Crystal record: TiNi5Sb (P4/mmm)

TiNi5Sb was built from TiPd5Sb (P4/mmm) by replacing Pd by Ni.

The geometry is from r2SCAN (our DFT code, 500 eV cutoff) under symmetry constraints. Values from the hybrid HSE06 (our DFT code) and PBEsol (our DFT code) follow a separate relaxation.

Computing times, on virtual CPUs of a shared AMD EPYC server
Method | k-points | One run
r2SCAN (our DFT code) | 9×9×5 | 21 s on 1 CPU
PBEsol (our DFT code) | 9×9×5 | 26 s on 1 CPU
LAK (VASP) | 9×9×5 | not given
HSE06 (our DFT code) | 7×7×4 | 57 s on 2 CPUs
PBEsol+DMFT (w2dynamics) | 12×12×6 | not given
One run is the wall time to compute the 7-atom cell from scratch, at fixed geometry with those k-points, plus any analysis of its bands, orbitals and charges, which differs between methods. DMFT's k-points and times are for primitive cells, which can have fewer atoms, and one run covers its bands and all the iterations of its loop.

The properties listed below are for a state with no moment on Ni. The resistivity is only the part that phonons cause in a perfect, ordered crystal, by the Boltzmann equation with harmonic phonons and no thermal expansion. In tests, half of 74 compounds measured 1.1 to 2 times r2SCAN's value, or 1.2 to 2.1 times PBEsol's, in part from their defects. A quarter measured more, carbides often several times as much, and a few about a third less than was computed. The mean over directions is the inverse of the mean conductivity, and is near a polycrystal's value. HSE06 tends to make a metal's bands too wide and its moments too large, so a GGA is often nearer to measurement.

data_TiNi5Sb
_symmetry_space_group_name_H-M 'P4/mmm'
_symmetry_Int_Tables_number 123
_cell_length_a 3.595
_cell_length_b 3.595
_cell_length_c 7.178
_cell_angle_alpha 90
_cell_angle_beta 90
_cell_angle_gamma 90
loop_
_atom_site_label
_atom_site_fract_x
_atom_site_fract_y
_atom_site_fract_z
Ti1 0 0 0
Ni1 0.5 0.5 0
Ni2 0 0.5 0.2452
Sb1 0.5 0.5 0.5

Method | Formation energy (eV/atom) | Volume per atom (Å³) | Resistivity from phonons at 300 K (mean over directions), in μΩ cm | Bulk modulus (GPa)
r2SCAN | −0.241 | 13.25 | 71.9 | n/a
HSE06 | −0.259 | 13.15 | n/a | n/a
PBEsol | −0.285 | 13.08 | 64.4 | 171

It has no band gap in r2SCAN. It has none in HSE06 either. Dynamical mean-field theory (PBEsol+DMFT in w2dynamics; U = 8.5 eV and J = 0.93 eV on Ni d; U = 3.7 eV and J = 0.57 eV on Ti d; a static U of 2 eV on Sb p) describes the paramagnet at 600 K. Such results depend on U and J, and some true Mott insulators stay metals. The paramagnet is a Fermi liquid. It has a mass enhancement of 1.3 and no large unscreened d moment.

At 0 K, r2SCAN finds no imaginary vibration in a supercell of 126 atoms.